Relaxed structures: K2ScRuO6

In K2ScRuO6, one K atom in 8 was replaced by Rb, Sr or Ba. All runs used one cell of 40 atoms, in which the atoms and the lattice relaxed.

Rb substituting for K in K2ScRuO6 (Fm-3m), 1 in 8, relaxed in r2SCAN (our DFT code):
{"group": "P-43m", "cell": {"a": 7.965}, "sites": [["K", "1b", 0.5, 0.5, 0.5], ["K", "3c", 0, 0.5, 0.5], ["K", "3d", 0, 0, 0.5], ["O", "12i", 0.0146, 0.2517, 0.2517], ["O", "12i", 0.2508, 0.2508, 0.487], ["Rb", "1a", 0, 0, 0], ["Ru", "4e", 0.2511, 0.2511, 0.2511], ["Sc", "4e", 0.2503, 0.2503, 0.7497]]}

Rb substituting for K in K2ScRuO6 (Fm-3m), 1 in 8, relaxed in PBEsol (VASP):
{"group": "P-43m", "cell": {"a": 7.945}, "sites": [["K", "1b", 0.5, 0.5, 0.5], ["K", "3c", 0, 0.5, 0.5], ["K", "3d", 0, 0, 0.5], ["O", "12i", 0.0141, 0.2515, 0.2515], ["O", "12i", 0.2507, 0.2507, 0.4874], ["Rb", "1a", 0, 0, 0], ["Ru", "4e", 0.251, 0.251, 0.251], ["Sc", "4e", 0.2502, 0.2502, 0.7498]]}

Rb substituting for K in K2ScRuO6 (Fm-3m), 1 in 8, relaxed in LDA (our DFT code):
{"group": "P-43m", "cell": {"a": 7.846}, "sites": [["K", "1b", 0.5, 0.5, 0.5], ["K", "3c", 0, 0.5, 0.5], ["K", "3d", 0, 0, 0.5], ["O", "12i", 0.0134, 0.2516, 0.2516], ["O", "12i", 0.2508, 0.2508, 0.4881], ["Rb", "1a", 0, 0, 0], ["Ru", "4e", 0.2511, 0.2511, 0.2511], ["Sc", "4e", 0.25, 0.25, 0.75]]}

Sr substituting for K in K2ScRuO6 (Fm-3m), 1 in 8, relaxed in r2SCAN (our DFT code):
{"group": "P-43m", "cell": {"a": 7.951}, "sites": [["K", "1b", 0.5, 0.5, 0.5], ["K", "3c", 0, 0.5, 0.5], ["K", "3d", 0, 0, 0.5], ["O", "12i", 0.0111, 0.2457, 0.2457], ["O", "12i", 0.2489, 0.2489, 0.4853], ["Ru", "4e", 0.2496, 0.2496, 0.2496], ["Sc", "4e", 0.2508, 0.2508, 0.7492], ["Sr", "1a", 0, 0, 0]]}

Sr substituting for K in K2ScRuO6 (Fm-3m), 1 in 8, relaxed in PBEsol (VASP):
{"group": "P-43m", "cell": {"a": 7.931}, "sites": [["K", "1b", 0.5, 0.5, 0.5], ["K", "3c", 0, 0.5, 0.5], ["K", "3d", 0, 0, 0.5], ["O", "12i", 0.0106, 0.2456, 0.2456], ["O", "12i", 0.2488, 0.2488, 0.4857], ["Ru", "4e", 0.2494, 0.2494, 0.2494], ["Sc", "4e", 0.2509, 0.2509, 0.7491], ["Sr", "1a", 0, 0, 0]]}

Sr substituting for K in K2ScRuO6 (Fm-3m), 1 in 8, relaxed in LDA (our DFT code):
{"group": "P-43m", "cell": {"a": 7.833}, "sites": [["K", "1b", 0.5, 0.5, 0.5], ["K", "3c", 0, 0.5, 0.5], ["K", "3d", 0, 0, 0.5], ["O", "12i", 0.0101, 0.2456, 0.2456], ["O", "12i", 0.2489, 0.2489, 0.4865], ["Ru", "4e", 0.2494, 0.2494, 0.2494], ["Sc", "4e", 0.2511, 0.2511, 0.7489], ["Sr", "1a", 0, 0, 0]]}

Ba substituting for K in K2ScRuO6 (Fm-3m), 1 in 8, relaxed in r2SCAN (our DFT code):
{"group": "P-43m", "cell": {"a": 7.973}, "sites": [["Ba", "1a", 0, 0, 0], ["K", "1b", 0.5, 0.5, 0.5], ["K", "3c", 0, 0.5, 0.5], ["K", "3d", 0, 0, 0.5], ["O", "12i", 0.0124, 0.2486, 0.2486], ["O", "12i", 0.2502, 0.2502, 0.4862], ["Ru", "4e", 0.2512, 0.2512, 0.2512], ["Sc", "4e", 0.2515, 0.2515, 0.7485]]}

Ba substituting for K in K2ScRuO6 (Fm-3m), 1 in 8, relaxed in PBEsol (VASP):
{"group": "P-43m", "cell": {"a": 7.95}, "sites": [["Ba", "1a", 0, 0, 0], ["K", "1b", 0.5, 0.5, 0.5], ["K", "3c", 0, 0.5, 0.5], ["K", "3d", 0, 0, 0.5], ["O", "12i", 0.0118, 0.248, 0.248], ["O", "12i", 0.2499, 0.2499, 0.4865], ["Ru", "4e", 0.2508, 0.2508, 0.2508], ["Sc", "4e", 0.2515, 0.2515, 0.7485]]}

Ba substituting for K in K2ScRuO6 (Fm-3m), 1 in 8, relaxed in LDA (our DFT code):
{"group": "P-43m", "cell": {"a": 7.853}, "sites": [["Ba", "1a", 0, 0, 0], ["K", "1b", 0.5, 0.5, 0.5], ["K", "3c", 0, 0.5, 0.5], ["K", "3d", 0, 0, 0.5], ["O", "12i", 0.0113, 0.2484, 0.2484], ["O", "12i", 0.2501, 0.2501, 0.4873], ["Ru", "4e", 0.251, 0.251, 0.251], ["Sc", "4e", 0.2514, 0.2514, 0.7486]]}
